Relaxed structures: Cs2PdH4

In Cs2PdH4, a fraction x of the Cs atoms was replaced by Rb. Every composition used one cell of 14 atoms with 4 of these sites, and the atoms and the lattice relaxed.

Cs2PdH4 (P42/mnm), relaxed in r2SCAN (VASP):
{"group": "P4_2/mnm", "cell": {"a": 6.201, "c": 8.917}, "sites": [["Cs", "4d", 0, 0.5, 0.25], ["H", "4e", 0, 0, 0.1849], ["H", "4f", 0.1882, 0.1882, 0], ["Pd", "2a", 0, 0, 0]]}

Cs2PdH4 (P42/mnm), relaxed in PBEsol (GPAW):
{"group": "P4_2/mnm", "cell": {"a": 6.096, "c": 8.749}, "sites": [["Cs", "4d", 0, 0.5, 0.25], ["H", "4e", 0, 0, 0.188], ["H", "4f", 0.191, 0.191, 0], ["Pd", "2a", 0, 0, 0]]}

Cs2PdH4 (P42/mnm), relaxed in mBEEF (VASP):
{"group": "P4_2/mnm", "cell": {"a": 6.304, "c": 9.116}, "sites": [["Cs", "4d", 0, 0.5, 0.25], ["H", "4e", 0, 0, 0.1805], ["H", "4f", 0.1848, 0.1848, 0], ["Pd", "2a", 0, 0, 0]]}

Cs2PdH4 (P42/mnm), relaxed in BLYP (SIESTA):
{"group": "P4_2/mnm", "cell": {"a": 6.378, "c": 9.274}, "sites": [["Cs", "4d", 0, 0.5, 0.25], ["H", "4e", 0, 0, 0.1811], ["H", "4f", 0.1864, 0.1864, 0], ["Pd", "2a", 0, 0, 0]]}

Cs3RbPd2H8 (P-4), relaxed in PBEsol (GPAW):
{"group": "P-4", "cell": {"a": 6.031, "c": 8.664}, "sites": [["Cs", "1a", 0, 0, 0], ["Cs", "1b", 0, 0, 0.5], ["Cs", "1d", 0.5, 0.5, 0.5], ["H", "2g", 0, 0.5, 0.0534], ["H", "2g", 0, 0.5, 0.4331], ["H", "4h", 0.2043, 0.3189, 0.2426], ["Pd", "2g", 0, 0.5, 0.243], ["Rb", "1c", 0.5, 0.5, 0]]}

Cs3RbPd2H8 (P-4), relaxed in mBEEF (VASP):
{"group": "P-4", "cell": {"a": 6.22, "c": 9.01}, "sites": [["Cs", "1a", 0, 0, 0], ["Cs", "1b", 0, 0, 0.5], ["Cs", "1d", 0.5, 0.5, 0.5], ["H", "2g", 0, 0.5, 0.0598], ["H", "2g", 0, 0.5, 0.425], ["H", "4h", 0.1994, 0.3258, 0.2418], ["Pd", "2g", 0, 0.5, 0.2422], ["Rb", "1c", 0.5, 0.5, 0]]}

CsRbPdH4 (P-4n2), relaxed in PBEsol (GPAW):
{"group": "P-4n2", "cell": {"a": 5.969, "c": 8.598}, "sites": [["Cs", "2a", 0, 0, 0], ["H", "4f", 0.195, 0.305, 0.25], ["H", "4h", 0, 0.5, 0.0587], ["Pd", "2c", 0, 0.5, 0.25], ["Rb", "2b", 0, 0, 0.5]]}

CsRbPdH4 (P-4n2), relaxed in mBEEF (VASP):
{"group": "P-4n2", "cell": {"a": 6.136, "c": 8.926}, "sites": [["Cs", "2a", 0, 0, 0], ["H", "4f", 0.1897, 0.3103, 0.25], ["H", "4h", 0, 0.5, 0.0657], ["Pd", "2c", 0, 0.5, 0.25], ["Rb", "2b", 0, 0, 0.5]]}

CsRbPdH4 (P-4n2), relaxed in BLYP (SIESTA):
{"group": "P-4n2", "cell": {"a": 6.219, "c": 9.082}, "sites": [["Cs", "2a", 0, 0, 0], ["H", "4f", 0.191, 0.309, 0.25], ["H", "4h", 0, 0.5, 0.0652], ["Pd", "2c", 0, 0.5, 0.25], ["Rb", "2b", 0, 0, 0.5]]}

CsRb3Pd2H8 (P-4), relaxed in PBEsol (GPAW):
{"group": "P-4", "cell": {"a": 5.886, "c": 8.503}, "sites": [["Cs", "1b", 0, 0, 0.5], ["H", "2g", 0, 0.5, 0.0505], ["H", "2g", 0, 0.5, 0.4373], ["H", "4h", 0.209, 0.3142, 0.2438], ["Pd", "2g", 0, 0.5, 0.2438], ["Rb", "1a", 0, 0, 0], ["Rb", "1c", 0.5, 0.5, 0], ["Rb", "1d", 0.5, 0.5, 0.5]]}

CsRb3Pd2H8 (P-4), relaxed in mBEEF (VASP):
{"group": "P-4", "cell": {"a": 6.037, "c": 8.809}, "sites": [["Cs", "1b", 0, 0, 0.5], ["H", "2g", 0, 0.5, 0.0563], ["H", "2g", 0, 0.5, 0.4296], ["H", "4h", 0.2045, 0.3196, 0.243], ["Pd", "2g", 0, 0.5, 0.2429], ["Rb", "1a", 0, 0, 0], ["Rb", "1c", 0.5, 0.5, 0], ["Rb", "1d", 0.5, 0.5, 0.5]]}

Rb2PdH4 (P42/mnm), relaxed in r2SCAN (VASP):
{"group": "P4_2/mnm", "cell": {"a": 5.863, "c": 8.557}, "sites": [["H", "4e", 0, 0, 0.1926], ["H", "4f", 0.1989, 0.1989, 0], ["Pd", "2a", 0, 0, 0], ["Rb", "4d", 0, 0.5, 0.25]]}

Rb2PdH4 (P42/mnm), relaxed in PBEsol (GPAW):
{"group": "P4_2/mnm", "cell": {"a": 5.802, "c": 8.43}, "sites": [["H", "4e", 0, 0, 0.195], ["H", "4f", 0.2006, 0.2006, 0], ["Pd", "2a", 0, 0, 0], ["Rb", "4d", 0, 0.5, 0.25]]}

Rb2PdH4 (P42/mnm), relaxed in mBEEF (VASP):
{"group": "P4_2/mnm", "cell": {"a": 5.939, "c": 8.712}, "sites": [["H", "4e", 0, 0, 0.1887], ["H", "4f", 0.1959, 0.1959, 0], ["Pd", "2a", 0, 0, 0], ["Rb", "4d", 0, 0.5, 0.25]]}

Rb2PdH4 (P42/mnm), relaxed in BLYP (SIESTA):
{"group": "P4_2/mnm", "cell": {"a": 6.025, "c": 8.867}, "sites": [["H", "4e", 0, 0, 0.1892], ["H", "4f", 0.197, 0.197, 0], ["Pd", "2a", 0, 0, 0], ["Rb", "4d", 0, 0.5, 0.25]]}
